Computed properties of Pb2TiBiSe6 (R-3)

Pb2TiBiSe6 was derived from Sr2TiBiO6 (R-3) by replacing O by Se, then replacing Sr by Pb.

How was it computed?
r2SCAN: meta-GGA DFT (VASP), gave the structure
HSE06: hybrid DFT (VASP), at the r2SCAN geometry
PBEsol: plane-wave DFT (GPAW), relaxed for itself
PET-OMat-S: machine-learned potential, relaxed for itself

Computing times, on virtual CPUs of a shared Intel Xeon server
Method | k-points | One run
r2SCAN (VASP) | 6×6×6 | not given
r2SCAN (GPAW) | 6×6×6 | 5.5 min on 8 CPUs
PBEsol (GPAW) | 6×6×6 | 2.7 min on 6 CPUs
r2SCAN-L (VASP) | 6×6×6 | not given
HSE06 (VASP) | 6×6×6 | not given
PET-OMat-S | n/a | under 1 s on 1 CPU
One run is the wall time to compute the 10-atom cell from scratch, at fixed geometry with those k-points, plus any analysis of its bands, orbitals and charges, which differs between methods. HSE06 (VASP) takes its exact exchange from every second k-point along each axis.

HSE06 tends to make a metal's bands too wide and its moments too large, so a GGA is often nearer to measurement. The density of states is a broadened average over interpolated bands, and can be 20% or more from the value at the Fermi level itself. A review of the runs doubts the density of states, as the average over energy may be far from the value at the Fermi level itself, and can even change the other way.

What does the calculation predict?
Formation energy (eV/atom): r2SCAN gives −0.617, PBEsol gives −0.494, PET-OMat-S gives −0.515
Volume per atom (Å³): r2SCAN gives 28.58, PBEsol gives 27.63, PET-OMat-S gives 29.09
Bulk modulus (GPa): PET-OMat-S gives 36
Density of states at E_F (states/eV per atom): r2SCAN gives 0.51, HSE06 gives 0.41, PBEsol gives 0.50

It has no band gap in r2SCAN, and the states at the Fermi level are mainly Se p. It has none in HSE06 either.

What is known of its stability?
At 0 K, PET-OMat-S finds it unstable, with imaginary vibration at the zone centre (down to 57i cm⁻¹).

Where are the atoms?
Trigonal, R-3 (No. 148, hexagonal axes), with a = 7.324 Å, c = 18.456 Å
Se 18f (0.0685, 0.3629, 0.0867)
Ti 3b (0, 0, 1/2)
Pb 6c (0, 0, 0.3024)
Bi 3a (0, 0, 0)